Relaxed structures: Zn2BiSbO6

In Zn2BiSbO6, one O atom in 18 was replaced by N, F or Se. All runs used one cell of 30 atoms, in which the atoms and the lattice relaxed.

Zn2BiSbO6 (started in R-3), relaxed in HSE12:
{"group": "P-1", "cell": {"a": 5.304, "b": 5.305, "c": 6.148, "alpha": 64.46, "beta": 64.46, "gamma": 60.0}, "sites": [["Bi", "1b", 0, 0, 0.5], ["O", "2i", 0.1286, 0.7552, 0.2026], ["O", "2i", 0.245, 0.5865, 0.7972], ["O", "2i", 0.4133, 0.1288, 0.2025], ["Sb", "1e", 0.5, 0.5, 0], ["Zn", "2i", 0.2001, 0.1999, 0.9001]]}

N substituting for O in Zn2BiSbO6 (R-3), 1 in 18, spin-polarized, relaxed in r2SCAN:
30
Lattice="2.7017 1.5464 5.2274 -5.3613 -3.1087 5.2114 8.0224 -4.5848 0.0247" pbc="T T T"
O 3.473 -2.909 1.277
O 0.983 -1.459 1.436
O 6.29 -4.679 1.561
Zn 5.336 -3.021 1.837
Sb 2.666 -1.546 2.496
Zn 8.029 -4.582 2.984
Zn 2.73 -4.721 3.085
O 1.833 -3.041 3.517
O 4.399 -1.687 3.528
O 7.191 -2.911 3.722
O -1.005 -1.579 3.66
O 1.858 -0.213 3.722
O 4.593 -4.683 3.795
Bi 0.048 -3.109 4.95
Bi 5.439 -3.082 5.138
O 3.543 -3.243 6.558
Zn 5.377 -6.079 6.71
O 1.016 -4.544 6.694
O -1.761 -3.192 6.708
O 0.771 -1.466 6.664
O 3.449 -6.158 6.77
N 6.249 -4.367 6.817
Zn 2.682 -1.554 6.905
Sb 2.679 -4.61 7.769
Sb 8.053 -4.579 7.804
Zn -0.026 -3.092 8.164
O 1.871 -3.094 8.775
O -0.807 -1.426 8.919
O 4.232 -4.573 8.998
Bi -2.712 -1.596 10.175

N substituting for O in Zn2BiSbO6 (R-3), 1 in 18, spin-polarized, relaxed in PBEsol:
30
Lattice="2.7042 1.5419 5.2355 -5.3514 -3.1085 5.2144 8.0175 -4.5845 0.035" pbc="T T T"
O 3.506 -2.896 1.253
O 0.98 -1.467 1.41
O 6.291 -4.679 1.536
Zn 5.341 -3.033 1.969
Sb 2.665 -1.549 2.479
Zn 8.024 -4.582 2.989
Zn 2.736 -4.734 3.116
O 1.81 -3.059 3.483
O 4.407 -1.695 3.523
O -0.971 -1.609 3.616
O 7.142 -2.919 3.685
O 1.854 -0.202 3.7
O 4.609 -4.64 3.768
Bi 0.07 -3.105 5.034
Bi 5.426 -3.069 5.193
O 3.535 -3.238 6.532
O 0.782 -1.479 6.638
O 1.009 -4.55 6.679
O -1.731 -3.179 6.699
O 3.453 -6.176 6.76
Zn 5.38 -6.079 6.8
N 6.237 -4.363 6.847
Zn 2.688 -1.562 7.094
Sb 2.685 -4.611 7.762
Sb 8.058 -4.588 7.806
Zn -0.018 -3.095 8.211
O 1.894 -3.058 8.745
O -0.802 -1.431 8.924
O 4.236 -4.594 9.007
Bi -2.707 -1.617 10.212

F substituting for O in Zn2BiSbO6 (R-3), 1 in 18, relaxed in r2SCAN (doubtful: a control may not isolate what it is meant to, or may not be quite as described):
30
Lattice="2.6696 1.5391 5.3937 -5.3254 -3.1039 5.3942 8.0151 -4.6785 0.0142" pbc="T T T"
Bi 0.086 -0.037 0.109
O 6.189 -4.828 1.301
O 1.051 -1.547 1.409
O 3.488 -2.988 1.493
Zn 5.372 -3.177 2.018
Sb 2.678 -1.563 2.581
Zn 2.68 -4.621 3.488
O 7.078 -2.968 3.515
Zn 8.01 -4.626 3.561
O 1.713 -2.971 3.63
O -0.923 -1.624 3.619
O 1.892 -0.062 3.64
O 4.58 -4.558 3.677
O 4.312 -1.589 3.772
Bi 5.228 -3.018 5.29
Bi 0.016 -3.102 5.486
F 6.21 -4.943 6.393
O 1.026 -4.689 6.712
O 3.467 -3.235 6.653
O 3.534 -6.151 6.771
O 0.841 -1.558 6.824
O -1.718 -3.223 6.957
Zn 2.71 -1.594 7.572
Zn -2.682 -1.602 7.683
Sb 2.696 -4.674 7.821
Sb 0.069 -0.005 7.968
Zn 0.017 -3.09 8.745
O 4.418 -4.743 8.851
O 1.94 -3.196 8.919
O -0.945 -1.432 9.067

F substituting for O in Zn2BiSbO6 (R-3), 1 in 18, relaxed in PBEsol:
30
Lattice="2.6633 1.5305 5.3747 -5.3292 -3.0881 5.3838 8.0411 -4.7033 0.0064" pbc="T T T"
O 6.266 -4.833 1.328
O 1.011 -1.527 1.43
O 3.442 -3.074 1.504
Zn 5.357 -3.206 1.946
Sb 2.673 -1.555 2.557
Zn 2.654 -4.603 3.143
Zn 8.052 -4.672 3.433
O 4.559 -4.585 3.593
O 7.105 -3.02 3.617
O 1.727 -2.959 3.653
O -0.911 -1.637 3.692
O 4.338 -1.574 3.704
O 1.907 -0.05 3.654
Bi 5.225 -3.038 5.158
Bi -5.249 -3.076 5.435
Bi 0.033 -3.149 5.356
F 6.242 -4.822 6.499
O 3.539 -6.178 6.829
O 1.021 -4.674 6.801
O 3.597 -3.248 6.808
O -1.745 -3.217 6.876
O 0.828 -1.645 6.873
Zn 2.712 -1.599 7.498
Zn -2.684 -1.6 7.667
Sb 2.71 -4.698 7.901
Sb 0.075 -0.014 7.962
Zn 0.035 -3.071 8.515
O 4.449 -4.773 8.924
O 1.937 -3.21 9.004
O -0.979 -1.442 9.016

F substituting for O in Zn2BiSbO6 (R-3), 1 in 18, relaxed in HSE06:
30
Lattice="2.7 1.5324 5.4591 -5.3078 -3.0817 5.4184 8.0382 -4.6672 0.0506" pbc="T T T"
Bi 0.115 -0.032 0.131
O 6.261 -4.825 1.375
O 1.08 -1.519 1.434
O 3.474 -3.063 1.634
Zn 5.399 -3.176 2.041
Sb 2.695 -1.551 2.629
Zn 2.724 -4.558 3.334
Zn 8.055 -4.61 3.591
O 7.112 -2.953 3.576
O -0.912 -1.621 3.649
O 1.717 -2.934 3.679
O 1.916 -0.049 3.664
O 4.618 -4.566 3.76
O 4.312 -1.581 3.831
Bi 5.211 -3.042 5.311
Bi 0.084 -3.088 5.563
F 6.243 -4.864 6.519
O 3.502 -3.225 6.728
O 1.062 -4.651 6.807
O 3.565 -6.143 6.865
O 0.874 -1.561 6.909
O -1.669 -3.225 7.012
Zn 2.757 -1.581 7.685
Zn -2.65 -1.582 7.754
Sb 2.745 -4.651 7.911
Sb 0.128 -0.009 8.066
Zn 0.068 -3.08 8.817
O 4.471 -4.697 8.902
O 1.991 -3.184 9.009
O -0.895 -1.413 9.143

Se substituting for O in Zn2BiSbO6 (R-3), 1 in 18, relaxed in r2SCAN:
30
Lattice="2.8509 1.4093 5.6985 -5.166 -3.202 5.5385 8.0399 -4.6513 0.3854" pbc="T T T"
Bi 0.247 -0.139 0.321
O 1.213 -1.752 1.475
O 3.642 -3.033 1.704
O 6.427 -4.826 1.752
Zn 5.473 -3.191 2.58
Sb 2.747 -1.597 2.788
O -0.876 -1.715 3.563
Zn 2.783 -4.705 3.703
O 4.688 -4.706 3.818
O 1.885 -0.12 3.799
O 1.868 -3.017 3.868
O 4.4 -1.561 3.871
O 7.11 -2.977 4.001
Zn 8.004 -4.665 4.438
Bi 5.322 -2.727 5.907
Bi 0.249 -3.354 5.96
Se 6.687 -5.016 6.624
O -1.598 -3.389 7.181
O 1.268 -4.807 7.268
O 3.744 -3.379 7.339
O 1.136 -1.838 7.277
O 3.766 -6.319 7.418
Zn -2.503 -1.786 8.152
Sb 0.357 -0.186 8.195
Zn 2.961 -1.77 8.272
Sb 2.931 -4.829 8.457
Zn 0.293 -3.161 9.134
O -0.707 -1.5 9.258
O 4.611 -4.898 9.529
O 2.162 -3.354 9.555

Se substituting for O in Zn2BiSbO6 (R-3), 1 in 18, relaxed in PBEsol:
30
Lattice="2.8381 1.4116 5.5864 -5.1978 -3.21 5.4578 8.0512 -4.6496 0.3518" pbc="T T T"
Bi 0.235 -0.142 0.254
O 1.201 -1.774 1.415
O 6.417 -4.832 1.698
O 3.636 -3.061 1.672
Zn 5.484 -3.197 2.456
Sb 2.74 -1.599 2.727
Zn 2.778 -4.703 3.578
O -0.862 -1.734 3.557
O 4.688 -4.675 3.797
O 1.853 -3.02 3.833
O 4.405 -1.533 3.814
O 1.885 -0.106 3.762
O 7.107 -2.981 3.937
Zn 8.019 -4.659 4.344
Bi 5.306 -2.748 5.714
Bi 0.186 -3.338 5.765
Se 6.673 -5.035 6.503
O -1.664 -3.39 7.029
O 1.217 -4.788 7.14
O 3.731 -3.378 7.196
O 1.09 -1.866 7.195
O 3.741 -6.315 7.252
Zn -2.537 -1.789 7.988
Zn 2.941 -1.761 8.06
Sb 0.325 -0.182 8.092
Sb 2.91 -4.83 8.306
Zn 0.288 -3.163 8.893
O -0.743 -1.511 9.166
O 4.612 -4.908 9.378
O 2.147 -3.358 9.439

Se substituting for O in Zn2BiSbO6 (R-3), 1 in 18, relaxed in HSE06:
30
Lattice="2.8683 1.4164 5.8099 -5.1444 -3.1912 5.6136 8.0369 -4.6476 0.4122" pbc="T T T"
Bi 0.252 -0.123 0.392
O 1.224 -1.705 1.527
O 6.442 -4.82 1.814
O 3.618 -3.045 1.759
Zn 5.469 -3.174 2.697
Sb 2.753 -1.593 2.844
O -0.895 -1.7 3.599
Zn 2.781 -4.683 3.734
O 1.898 -0.123 3.839
O 4.684 -4.73 3.851
O 1.861 -3 3.905
O 4.394 -1.6 3.931
O 7.127 -2.964 4.062
Zn 8.008 -4.66 4.504
Bi 0.298 -3.329 6.133
Bi 5.352 -2.732 6.088
Se 6.731 -4.998 6.747
O -1.527 -3.389 7.324
O 1.303 -4.785 7.404
O 1.175 -1.797 7.37
O 3.777 -3.361 7.475
O 3.791 -6.298 7.557
Zn -2.47 -1.775 8.315
Sb 0.383 -0.18 8.323
Zn 2.984 -1.756 8.465
Sb 2.955 -4.809 8.599
Zn 0.299 -3.176 9.322
O -0.669 -1.498 9.366
O 4.625 -4.868 9.654
O 2.181 -3.34 9.673

Se substituting for O in Zn2BiSbO6 (R-3), 1 in 18, relaxed in HSE12:
30
Lattice="2.8586 1.4115 5.8151 -5.1289 -3.1831 5.6203 8.0105 -4.6329 0.4124" pbc="T T T"
Bi 0.25 -0.12 0.4
O 1.218 -1.693 1.532
O 6.426 -4.805 1.822
O 3.602 -3.038 1.76
Zn 5.448 -3.16 2.711
Sb 2.743 -1.588 2.843
O -0.895 -1.693 3.597
Zn 2.769 -4.668 3.741
O 4.667 -4.721 3.846
O 1.892 -0.125 3.834
O 1.855 -2.989 3.9
O 4.379 -1.601 3.922
O 7.104 -2.954 4.06
Zn 7.981 -4.646 4.505
Bi 5.332 -2.727 6.105
Bi 0.298 -3.319 6.15
Se 6.711 -4.982 6.751
O -1.517 -3.383 7.335
O 1.3 -4.768 7.416
O 1.172 -1.79 7.374
O 3.769 -3.354 7.49
O 3.775 -6.281 7.57
Zn -2.463 -1.772 8.33
Sb 0.383 -0.181 8.327
Zn 2.974 -1.753 8.483
Sb 2.943 -4.797 8.609
Zn 0.294 -3.17 9.337
O -0.666 -1.494 9.362
O 4.606 -4.854 9.661
O 2.172 -3.331 9.675
